Relaxed structures: Ca2NBr

One point defect at a time was put into Ca2NBr: N vacancy; Ca vacancy. The perfect cell has 28 atoms. Its lattice was held, and the atoms relaxed.

A neutral N vacancy in Ca2NBr (R-3m), 28-atom cell, spin-polarized, relaxed in r2SCAN (VASP):
{"group": "R-3", "cell": {"a": 9.816, "c": 20.599}, "sites": [["Br", "3b", 0, 0, 0.5], ["Br", "18f", 0.0502, 0.8133, 0.1661], ["Ca", "6c", 0, 0, 0.2746], ["Ca", "18f", 0.0461, 0.8084, 0.3934], ["Ca", "18f", 0.0515, 0.7972, 0.9384], ["N", "18f", 0.0479, 0.809, 0.6667]]}

A neutral N vacancy in Ca2NBr (R-3m), 28-atom cell, spin-polarized, relaxed in PBEsol (VASP):
{"group": "R-3", "cell": {"a": 9.705, "c": 20.464}, "sites": [["Br", "3b", 0, 0, 0.5], ["Br", "18f", 0.0499, 0.8135, 0.1659], ["Ca", "6c", 0, 0, 0.2744], ["Ca", "18f", 0.0463, 0.8087, 0.3937], ["Ca", "18f", 0.0515, 0.7969, 0.9384], ["N", "18f", 0.0483, 0.8089, 0.6666]]}

A neutral Ca vacancy in Ca2NBr (R-3m), 28-atom cell, spin-polarized, relaxed in r2SCAN (VASP):
{"group": "R3", "cell": {"a": 9.816, "c": 20.599}, "sites": [["Br", "3a", 0, 0, 0.001], ["Br", "9b", 0.0473, 0.8101, 0.6672], ["Br", "9b", 0.1426, 0.426, 0.0014], ["Ca", "3a", 0, 0, 0.7756], ["Ca", "9b", 0.048, 0.809, 0.8938], ["Ca", "9b", 0.0557, 0.8192, 0.4391], ["Ca", "9b", 0.1419, 0.427, 0.2275], ["Ca", "9b", 0.1444, 0.4313, 0.7753], ["N", "3a", 0, 0, 0.5015], ["N", "9b", 0.0515, 0.794, 0.1597], ["N", "9b", 0.14, 0.4293, 0.5015]]}

A neutral Ca vacancy in Ca2NBr (R-3m), 28-atom cell, spin-polarized, relaxed in PBEsol (VASP):
{"group": "R3", "cell": {"a": 9.705, "c": 20.464}, "sites": [["Br", "3a", 0, 0, 0.0011], ["Br", "9b", 0.048, 0.8109, 0.6672], ["Br", "9b", 0.1428, 0.4259, 0.0012], ["Ca", "3a", 0, 0, 0.7756], ["Ca", "9b", 0.0474, 0.8079, 0.894], ["Ca", "9b", 0.056, 0.8187, 0.4384], ["Ca", "9b", 0.1422, 0.4262, 0.2276], ["Ca", "9b", 0.1449, 0.432, 0.7755], ["N", "3a", 0, 0, 0.5015], ["N", "9b", 0.052, 0.7929, 0.16], ["N", "9b", 0.1399, 0.4296, 0.5015]]}
